Crystal record: Au3NiSn4 (P-3m1)

This crystal was modelled from Au3CuSn4 (P-3m1; itself made from AuSn by substitution) by replacing Cu by Ni.

Method
PBEsol: plane-wave DFT (Quantum ESPRESSO), gave the structure
MACE-MPA-0: machine-learned potential, relaxed for itself

Computing times, on virtual CPUs of a shared server
Method | k-points | One run
PBEsol (Quantum ESPRESSO) | 11×11×4 | 6.7 min on 8 CPUs
rSCAN (VASP) | 11×11×4 | not given
MACE-MPA-0 | n/a | under 1 s on 1 CPU
One run is the wall time to compute the 8-atom cell from scratch, at fixed geometry with those k-points, plus any analysis of its bands, orbitals and charges, which differs between methods.

The density of states is a broadened average over interpolated bands, and can be 20% or more from the value at the Fermi level itself. The properties listed below are for a state with no moment on Ni.

Structure
Trigonal, P-3m1 (No. 164), with a = 4.199 Å, c = 10.881 Å
Ni 1b (0, 0, 1/2)
Sn 2d (2/3, 1/3, 0.1307), 2d (1/3, 2/3, 0.3995)
Au 1a (0, 0, 0), 2c (0, 0, 0.2631)

Properties
Method | Formation energy (eV/atom) | Volume per atom (Å³) | Bulk modulus (GPa) | Density of states at E_F (states/eV per atom)
PBEsol | −0.236 | 20.77 | n/a | 0.35
MACE-MPA-0 | −0.201 | 22.12 | 79 | n/a

It has no band gap in PBEsol.

Stability
At 0 K, MACE-MPA-0 finds no imaginary vibration in a supercell of 32 atoms.